Relaxed structures: Ti4AlSnC2

Films of Ti4AlSnC2 with (11-20) faces were cut to different thicknesses. Each has the bulk's composition, and bare surfaces. The in-plane lattice was held at the bulk's, and all atoms relaxed.

The (11-20) surface of Ti4AlSnC2 (P-6m2), 4.6 Å film, relaxed in r2SCAN:
24
Lattice="13.7171 0 0 0 5.3872 0 0 0 16.09" pbc="T T F"
Sn 6.859 1.159 6.462
Ti 4.468 2.822 6.627
Ti 9.249 2.822 6.627
C 3.401 4.504 6.58
C 10.316 4.504 6.58
Ti 2.206 0.735 6.655
Ti 11.511 0.735 6.655
Al 0 2.461 6.696
Ti 4.543 0.033 8.045
Ti 9.174 0.033 8.045
C 3.369 1.778 8.045
C 10.348 1.778 8.045
Ti 2.226 3.591 8.045
Ti 11.491 3.591 8.045
Sn 6.859 3.755 8.045
Al 0 5.219 8.045
Ti 2.206 0.735 9.435
Ti 11.511 0.735 9.435
Al 0 2.461 9.394
Ti 4.468 2.822 9.463
Ti 9.249 2.822 9.463
C 3.401 4.504 9.51
C 10.316 4.504 9.51
Sn 6.859 1.159 9.628

The (11-20) surface of Ti4AlSnC2 (P-6m2), 4.6 Å film, relaxed in PBEsol:
24
Lattice="13.624 0 0 0 5.352 0 0 0 16.09" pbc="T T F"
Sn 6.812 1.116 6.478
Ti 4.443 2.792 6.635
Ti 9.181 2.792 6.635
C 3.377 4.472 6.585
C 10.247 4.472 6.585
Ti 2.203 0.741 6.659
Ti 11.421 0.741 6.659
Al 0 2.474 6.694
Ti 4.514 0.032 8.045
Ti 9.11 0.032 8.045
C 3.345 1.772 8.045
C 10.279 1.772 8.045
Ti 2.219 3.574 8.045
Ti 11.405 3.574 8.045
Sn 6.812 3.714 8.045
Al 0 5.199 8.045
Ti 2.203 0.741 9.431
Ti 11.421 0.741 9.431
Al 0 2.474 9.396
Ti 4.443 2.792 9.455
Ti 9.181 2.792 9.455
C 3.377 4.472 9.505
C 10.247 4.472 9.505
Sn 6.812 1.116 9.612

The (11-20) surface of Ti4AlSnC2 (P-6m2), 6.2 Å film, relaxed in r2SCAN:
32
Lattice="13.7171 0 0 0 5.3872 0 0 0 17.6349" pbc="T T F"
Sn 6.859 1.101 6.257
Ti 4.48 2.843 6.537
Ti 9.237 2.843 6.537
Ti 2.274 0.76 6.594
Ti 11.443 0.76 6.594
C 3.378 4.494 6.605
C 10.339 4.494 6.605
Al 0 2.396 6.962
Sn 6.859 3.716 7.75
Al 0 5.24 7.948
Ti 4.569 0.016 8.039
Ti 9.148 0.016 8.039
C 3.446 1.812 7.966
C 10.271 1.812 7.966
Ti 2.271 3.602 8.108
Ti 11.446 3.602 8.108
Ti 2.271 0.908 9.527
Ti 11.446 0.908 9.527
Ti 4.569 2.71 9.596
Ti 9.148 2.71 9.596
Al 0 2.547 9.687
C 3.446 4.505 9.669
C 10.271 4.505 9.669
Sn 6.859 1.022 9.885
Al 0 5.09 10.673
C 3.378 1.8 11.03
C 10.339 1.8 11.03
Ti 2.274 3.454 11.041
Ti 11.443 3.454 11.041
Ti 4.48 0.149 11.098
Ti 9.237 0.149 11.098
Sn 6.859 3.795 11.378

The (11-20) surface of Ti4AlSnC2 (P-6m2), 6.2 Å film, relaxed in PBEsol:
32
Lattice="13.624 0 0 0 5.352 0 0 0 17.6349" pbc="T T F"
Sn 6.812 1.058 6.376
Ti 2.264 0.769 6.597
Ti 11.36 0.769 6.597
Ti 4.454 2.821 6.572
Ti 9.17 2.821 6.572
C 3.342 4.461 6.611
C 10.282 4.461 6.611
Al 0 2.395 6.963
Sn 6.812 3.688 7.813
Al 0 5.214 7.939
C 3.406 1.801 7.979
C 10.218 1.801 7.979
Ti 4.522 0.014 8.05
Ti 9.102 0.014 8.05
Ti 2.249 3.58 8.115
Ti 11.375 3.58 8.115
Ti 2.249 0.904 9.52
Ti 11.375 0.904 9.52
Ti 4.522 2.69 9.585
Ti 9.102 2.69 9.585
Al 0 2.538 9.696
C 3.406 4.477 9.656
C 10.218 4.477 9.656
Sn 6.812 1.012 9.822
Al 0 5.071 10.672
C 3.342 1.785 11.024
C 10.282 1.785 11.024
Ti 2.264 3.444 11.038
Ti 11.36 3.444 11.038
Ti 4.454 0.145 11.063
Ti 9.17 0.145 11.063
Sn 6.812 3.734 11.259

The (11-20) surface of Ti4AlSnC2 (P-6m2), 7.7 Å film, relaxed in r2SCAN:
40
Lattice="13.7171 0 0 0 5.3872 0 0 0 19.1799" pbc="T T F"
Sn 6.859 1.094 6.197
Ti 4.471 2.818 6.531
Ti 9.246 2.818 6.531
C 3.376 4.492 6.591
C 10.341 4.492 6.591
Ti 2.243 0.755 6.663
Ti 11.474 0.755 6.663
Al 0 2.424 6.96
Sn 6.859 3.666 7.768
Ti 4.578 0.018 7.986
Ti 9.139 0.018 7.986
C 3.449 1.809 7.993
C 10.269 1.809 7.993
Ti 2.291 3.595 8.084
Ti 11.427 3.595 8.084
Al 0 5.258 8.161
Ti 2.299 0.908 9.59
Ti 11.418 0.908 9.59
Sn 6.859 0.956 9.59
Al 0 2.676 9.59
Ti 4.567 2.721 9.59
Ti 9.15 2.721 9.59
C 3.484 4.523 9.59
C 10.233 4.523 9.59
Al 0 5.258 11.019
Ti 2.291 3.595 11.096
Ti 11.427 3.595 11.096
Ti 4.578 0.018 11.194
Ti 9.139 0.018 11.194
C 3.449 1.809 11.187
C 10.269 1.809 11.187
Sn 6.859 3.666 11.412
Al 0 2.424 12.219
Ti 2.243 0.755 12.517
Ti 11.474 0.755 12.517
Ti 4.471 2.818 12.649
Ti 9.246 2.818 12.649
C 3.376 4.492 12.589
C 10.341 4.492 12.589
Sn 6.859 1.094 12.983

The (11-20) surface of Ti4AlSnC2 (P-6m2), 7.7 Å film, relaxed in PBEsol:
40
Lattice="13.624 0 0 0 5.352 0 0 0 19.1799" pbc="T T F"
Sn 6.812 1.054 6.254
Ti 4.449 2.787 6.562
Ti 9.175 2.787 6.562
C 3.358 4.461 6.605
C 10.266 4.461 6.605
Ti 2.237 0.758 6.674
Ti 11.387 0.758 6.674
Al 0 2.438 6.95
Sn 6.812 3.635 7.806
Ti 4.547 0.018 8.002
Ti 9.077 0.018 8.002
C 3.418 1.798 8.013
C 10.206 1.798 8.013
Ti 2.277 3.576 8.091
Ti 11.347 3.576 8.091
Al 0 5.235 8.151
Ti 2.284 0.902 9.59
Sn 6.812 0.944 9.59
Ti 11.34 0.902 9.59
Al 0 2.659 9.59
Ti 4.536 2.705 9.59
Ti 9.088 2.705 9.59
C 3.451 4.493 9.59
C 10.173 4.493 9.59
Al 0 5.235 11.029
Ti 2.277 3.576 11.089
Ti 11.347 3.576 11.089
Ti 4.547 0.018 11.178
Ti 9.077 0.018 11.178
C 3.418 1.798 11.167
C 10.206 1.798 11.167
Sn 6.812 3.635 11.374
Al 0 2.438 12.23
Ti 2.237 0.758 12.506
Ti 11.387 0.758 12.506
Ti 4.449 2.787 12.618
Ti 9.175 2.787 12.618
C 3.358 4.461 12.575
C 10.266 4.461 12.575
Sn 6.812 1.054 12.926
